Relaxed structures: ZrMo2O8

In ZrMo2O8, a fraction x of the Mo atoms was replaced by W. Every composition used one cell of 22 atoms with 4 of these sites, and the atoms and the lattice relaxed.

ZrMo2O8 (C2/c), relaxed in r2SCAN (VASP):
{"group": "C2/c", "cell": {"a": 11.528, "b": 7.89, "c": 7.483, "beta": 122.33}, "sites": [["Mo", "8f", 0.2181, 0.278, 0.2584], ["O", "8f", 0.0935, 0.1136, 0.0801], ["O", "8f", 0.1344, 0.4637, 0.1647], ["O", "8f", 0.1462, 0.2041, 0.7877], ["O", "8f", 0.1533, 0.1653, 0.4383], ["Zr", "4e", 0, 0.0198, 0.75]]}

Zr2Mo3WO16 (P1), relaxed in PBEsol (VASP):
22
Lattice="5.8017 -3.8621 0.0436 5.8099 3.8734 0.0482 -3.9999 -0.0004 6.2782" pbc="T T T"
O 3.814 2.561 0.427
O 6.563 3.003 0.564
O 6.775 0.252 1.079
O 3.265 -2.267 1.354
Zr 4.803 -3.702 1.617
Mo 2.285 1.732 1.55
Mo 7.323 1.732 1.691
O 6.336 -2.26 1.871
O 2.833 0.252 2.158
O 3.059 3 2.668
O 5.811 2.57 2.81
O 1.767 -2.572 3.553
O 4.548 -2.966 3.674
O 4.84 -0.216 4.247
O 1.334 2.251 4.502
Mo 0.246 -1.741 4.669
Zr 2.801 3.729 4.752
W 5.362 -1.745 4.852
O 4.308 2.267 5.001
O 0.757 -0.23 5.256
O 1.06 -2.962 5.822
O 3.842 -2.569 5.954

ZrMoWO8 (Cc), relaxed in PBEsol (VASP):
{"group": "Cc", "cell": {"a": 11.748, "b": 7.596, "c": 7.441, "beta": 121.9}, "sites": [["Mo", "4a", 0.2261, 0.2722, 0.2593], ["O", "4a", 0.091, 0.1161, 0.0802], ["O", "4a", 0.1403, 0.2123, 0.7901], ["O", "4a", 0.1509, 0.1718, 0.4374], ["O", "4a", 0.1542, 0.4731, 0.1653], ["O", "4a", 0.3474, 0.0255, 0.8343], ["O", "4a", 0.3477, 0.3292, 0.5618], ["O", "4a", 0.3588, 0.2889, 0.212], ["O", "4a", 0.4094, 0.3852, 0.922], ["W", "4a", 0.2734, 0.2287, 0.7372], ["Zr", "4a", 0.0008, 0.0197, 0.7502]]}

Zr2MoW3O16 (P1), relaxed in PBEsol (VASP):
22
Lattice="5.9684 -3.6945 0.1172 5.9755 3.7041 0.1239 -4.033 0.0018 6.2493" pbc="T T T"
O 3.942 2.393 0.482
O 6.73 2.846 0.655
O 7.245 0.168 1.192
O 3.433 -2.11 1.385
W 2.273 1.727 1.554
Zr 4.968 -3.535 1.686
Mo 7.659 1.719 1.802
O 6.465 -2.098 1.983
O 2.697 0.162 2.183
O 3.208 2.855 2.728
O 5.982 2.394 2.886
O 1.872 -2.409 3.585
O 4.688 -2.793 3.744
O 5.302 -0.139 4.365
O 1.491 2.104 4.535
W 0.211 -1.751 4.647
Zr 2.952 3.572 4.806
W 5.686 -1.749 4.956
O 4.414 2.106 5.089
O 0.596 -0.14 5.241
O 1.197 -2.798 5.868
O 4.011 -2.4 6.021

ZrW2O8 (C2/c), relaxed in PBEsol (VASP):
{"group": "C2/c", "cell": {"a": 12.062, "b": 7.296, "c": 7.445, "beta": 121.56}, "sites": [["O", "8f", 0.0877, 0.1205, 0.0783], ["O", "8f", 0.1373, 0.2171, 0.7919], ["O", "8f", 0.1508, 0.1778, 0.4379], ["O", "8f", 0.1732, 0.4822, 0.1718], ["W", "8f", 0.2347, 0.2602, 0.2651], ["Zr", "4e", 0, 0.0205, 0.75]]}
